Relaxed structures: AuZnGa

In AuZnGa, every Zn atom was replaced by Li or Al. Each began in the structure of AuZnGa, and the atoms and the lattice relaxed within its symmetry.

AuLiGa (F-43m), held on the lattice of AuZnGa, relaxed in PBEsol:
{"group": "F-43m", "cell": {"a": 6.019}, "sites": [["Au", "4a", 0, 0, 0], ["Ga", "4c", 0.25, 0.25, 0.25], ["Li", "4d", 0.25, 0.25, 0.75]]}
